Relaxed structures: Ba3Sc4O9

In Ba3Sc4O9, every Ba atom was replaced by Ca, Sr or Pb. Each began in the structure of Ba3Sc4O9, and the atoms and the lattice relaxed within its symmetry.

Ba3Sc4O9 (R-3), relaxed in HSE06:
{"group": "R-3", "cell": {"a": 5.781, "c": 23.782}, "sites": [["Ba", "3b", 0, 0, 0.5], ["Ba", "6c", 0, 0, 0.0792], ["O", "9d", 0, 0.5, 0.5], ["O", "18f", 0.0119, 0.4759, 0.9441], ["Sc", "6c", 0, 0, 0.218], ["Sc", "6c", 0, 0, 0.3424]]}

Ca3Sc4O9 (R-3), unstable to distortion according to a learned potential, relaxed in PBEsol:
{"group": "R-3", "cell": {"a": 5.513, "c": 23.309}, "sites": [["Ca", "3b", 0, 0, 0.5], ["Ca", "6c", 0, 0, 0.0884], ["O", "9d", 0, 0.5, 0.5], ["O", "18f", 0.0136, 0.4019, 0.9454], ["Sc", "6c", 0, 0, 0.2204], ["Sc", "6c", 0, 0, 0.3441]]}

Ca3Sc4O9 (R-3), unstable to distortion according to a learned potential, relaxed in r2SCAN:
{"group": "R-3", "cell": {"a": 5.541, "c": 23.413}, "sites": [["Ca", "3b", 0, 0, 0.5], ["Ca", "6c", 0, 0, 0.0883], ["O", "9d", 0, 0.5, 0.5], ["O", "18f", 0.0133, 0.4025, 0.9454], ["Sc", "6c", 0, 0, 0.2203], ["Sc", "6c", 0, 0, 0.344]]}

Ca3Sc4O9 (R-3), unstable to distortion according to a learned potential, relaxed in r2SCAN+rVV10:
{"group": "R-3", "cell": {"a": 5.527, "c": 23.357}, "sites": [["Ca", "3b", 0, 0, 0.5], ["Ca", "6c", 0, 0, 0.0882], ["O", "9d", 0, 0.5, 0.5], ["O", "18f", 0.0132, 0.4021, 0.9453], ["Sc", "6c", 0, 0, 0.2203], ["Sc", "6c", 0, 0, 0.3439]]}

Sr3Sc4O9 (R-3), relaxed in PBEsol:
{"group": "R-3", "cell": {"a": 5.639, "c": 23.474}, "sites": [["O", "9d", 0, 0.5, 0.5], ["O", "18f", 0.0121, 0.4311, 0.9448], ["Sc", "6c", 0, 0, 0.2189], ["Sc", "6c", 0, 0, 0.3428], ["Sr", "3b", 0, 0, 0.5], ["Sr", "6c", 0, 0, 0.0836]]}

Sr3Sc4O9 (R-3), relaxed in r2SCAN:
{"group": "R-3", "cell": {"a": 5.672, "c": 23.585}, "sites": [["O", "9d", 0, 0.5, 0.5], ["O", "18f", 0.012, 0.4325, 0.9448], ["Sc", "6c", 0, 0, 0.2187], ["Sc", "6c", 0, 0, 0.3428], ["Sr", "3b", 0, 0, 0.5], ["Sr", "6c", 0, 0, 0.0834]]}

Sr3Sc4O9 (R-3), relaxed in r2SCAN+rVV10:
{"group": "R-3", "cell": {"a": 5.656, "c": 23.518}, "sites": [["O", "9d", 0, 0.5, 0.5], ["O", "18f", 0.0117, 0.4324, 0.9447], ["Sc", "6c", 0, 0, 0.2187], ["Sc", "6c", 0, 0, 0.3427], ["Sr", "3b", 0, 0, 0.5], ["Sr", "6c", 0, 0, 0.0832]]}

Pb3Sc4O9 (R-3), unstable to distortion according to a learned potential, relaxed in PBEsol:
{"group": "R-3", "cell": {"a": 5.69, "c": 23.367}, "sites": [["O", "9d", 0, 0.5, 0.5], ["O", "18f", 0.0127, 0.4499, 0.944], ["Pb", "3b", 0, 0, 0.5], ["Pb", "6c", 0, 0, 0.083], ["Sc", "6c", 0, 0, 0.2199], ["Sc", "6c", 0, 0, 0.3441]]}

Pb3Sc4O9 (R-3), unstable to distortion according to a learned potential, relaxed in r2SCAN:
{"group": "R-3", "cell": {"a": 5.722, "c": 23.458}, "sites": [["O", "9d", 0, 0.5, 0.5], ["O", "18f", 0.0123, 0.4517, 0.9438], ["Pb", "3b", 0, 0, 0.5], ["Pb", "6c", 0, 0, 0.0834], ["Sc", "6c", 0, 0, 0.22], ["Sc", "6c", 0, 0, 0.3441]]}

Pb3Sc4O9 (R-3), unstable to distortion according to a learned potential, relaxed in r2SCAN+rVV10:
{"group": "R-3", "cell": {"a": 5.703, "c": 23.376}, "sites": [["O", "9d", 0, 0.5, 0.5], ["O", "18f", 0.0119, 0.4511, 0.9437], ["Pb", "3b", 0, 0, 0.5], ["Pb", "6c", 0, 0, 0.0829], ["Sc", "6c", 0, 0, 0.2198], ["Sc", "6c", 0, 0, 0.3439]]}

Pb3Sc4O9 (R-3), held on the lattice of Ba3Sc4O9, relaxed in HSE06:
{"group": "R-3", "cell": {"a": 5.781, "c": 23.781}, "sites": [["O", "9d", 0, 0.5, 0.5], ["O", "18f", 0.0132, 0.4569, 0.9438], ["Pb", "3b", 0, 0, 0.5], ["Pb", "6c", 0, 0, 0.0863], ["Sc", "6c", 0, 0, 0.2212], ["Sc", "6c", 0, 0, 0.3449]]}

Pb3Sc4O9 (R-3), held on the lattice of Ba3Sc4O9, relaxed in PBEsol:
{"group": "R-3", "cell": {"a": 5.749, "c": 23.668}, "sites": [["O", "9d", 0, 0.5, 0.5], ["O", "18f", 0.0136, 0.4522, 0.9441], ["Pb", "3b", 0, 0, 0.5], ["Pb", "6c", 0, 0, 0.0847], ["Sc", "6c", 0, 0, 0.2205], ["Sc", "6c", 0, 0, 0.3446]]}

Pb3Sc4O9 (R-3), held on the lattice of Ba3Sc4O9, relaxed in r2SCAN:
{"group": "R-3", "cell": {"a": 5.791, "c": 23.806}, "sites": [["O", "9e", 0, 0.5, 0], ["O", "18f", 0.0131, 0.5575, 0.4439], ["Pb", "3a", 0, 0, 0], ["Pb", "6c", 0, 0, 0.4144], ["Sc", "6c", 0, 0, 0.1552], ["Sc", "6c", 0, 0, 0.2791]]}

Pb3Sc4O9 (R-3), held on the lattice of Ba3Sc4O9, relaxed in r2SCAN+rVV10:
{"group": "R-3", "cell": {"a": 5.771, "c": 23.728}, "sites": [["O", "9d", 0, 0.5, 0.5], ["O", "18f", 0.0129, 0.4542, 0.9438], ["Pb", "3b", 0, 0, 0.5], ["Pb", "6c", 0, 0, 0.0849], ["Sc", "6c", 0, 0, 0.2205], ["Sc", "6c", 0, 0, 0.3446]]}
